Relaxed structures: SnPbSTe

In SnPbSTe, every Sn atom was replaced by Cr, Mn or Pt. Each began in the structure of SnPbSTe, and the atoms and the lattice relaxed within its symmetry.

SnPbSTe (R3m), relaxed in PBEsol (VASP):
{"group": "R3m", "cell": {"a": 4.311, "c": 21.03}, "sites": [["Pb", "3a", 0, 0, 0.991], ["S", "3a", 0, 0, 0.2469], ["Sn", "3a", 0, 0, 0.5091], ["Te", "3a", 0, 0, 0.7529]]}

SnPbSTe (R3m), relaxed in r2SCAN (VASP):
{"group": "R3m", "cell": {"a": 4.36, "c": 21.405}, "sites": [["Pb", "3a", 0, 0, 0.0121], ["S", "3a", 0, 0, 0.749], ["Sn", "3a", 0, 0, 0.4941], ["Te", "3a", 0, 0, 0.2448]]}

SnPbSTe (R3m), relaxed in PBE (CP2K):
{"group": "R3m", "cell": {"a": 4.408, "c": 21.702}, "sites": [["Pb", "3a", 0, 0, 0.9886], ["S", "3a", 0, 0, 0.2508], ["Sn", "3a", 0, 0, 0.5058], ["Te", "3a", 0, 0, 0.7548]]}

CrPbSTe (R3m), spin-polarized, not the ground state, unstable to distortion according to a learned potential, relaxed in r2SCAN (VASP):
{"group": "R3m", "cell": {"a": 3.622, "c": 25.508}, "sites": [["Cr", "3a", 0, 0, 0.4902], ["Pb", "3a", 0, 0, 0.0101], ["S", "3a", 0, 0, 0.7753], ["Te", "3a", 0, 0, 0.2245]]}

CrPbSTe (R3m), spin-polarized, not the ground state, unstable to distortion according to a learned potential, relaxed in PBE (CP2K):
{"group": "R3m", "cell": {"a": 3.62, "c": 26.059}, "sites": [["Cr", "3a", 0, 0, 0.49], ["Pb", "3a", 0, 0, 0.0065], ["S", "3a", 0, 0, 0.778], ["Te", "3a", 0, 0, 0.2256]]}

MnPbSTe (R3m), spin-polarized, not the ground state, relaxed in PBEsol (VASP):
{"group": "R3m", "cell": {"a": 4.027, "c": 20.654}, "sites": [["Mn", "3a", 0, 0, 0.5124], ["Pb", "3a", 0, 0, 0.9934], ["S", "3a", 0, 0, 0.2325], ["Te", "3a", 0, 0, 0.7618]]}

MnPbSTe (R3m), spin-polarized, not the ground state, relaxed in r2SCAN (VASP):
{"group": "R3m", "cell": {"a": 4.113, "c": 20.846}, "sites": [["Mn", "3a", 0, 0, 0.4884], ["Pb", "3a", 0, 0, 0.0063], ["S", "3a", 0, 0, 0.7652], ["Te", "3a", 0, 0, 0.2401]]}

MnPbSTe (R3m), spin-polarized, not the ground state, relaxed in PBE (CP2K):
{"group": "R3m", "cell": {"a": 4.143, "c": 21.047}, "sites": [["Mn", "3a", 0, 0, 0.5124], ["Pb", "3a", 0, 0, 0.9941], ["S", "3a", 0, 0, 0.2329], ["Te", "3a", 0, 0, 0.7606]]}

PtPbSTe (R3m), relaxed in r2SCAN (VASP):
{"group": "R3m", "cell": {"a": 3.732, "c": 24.36}, "sites": [["Pb", "3a", 0, 0, 0.988], ["Pt", "3a", 0, 0, 0.507], ["S", "3a", 0, 0, 0.2267], ["Te", "3a", 0, 0, 0.7782]]}

PtPbSTe (R3m), relaxed in PBE (CP2K):
{"group": "R3m", "cell": {"a": 3.783, "c": 24.462}, "sites": [["Pb", "3a", 0, 0, 0.9904], ["Pt", "3a", 0, 0, 0.5077], ["S", "3a", 0, 0, 0.2246], ["Te", "3a", 0, 0, 0.7773]]}
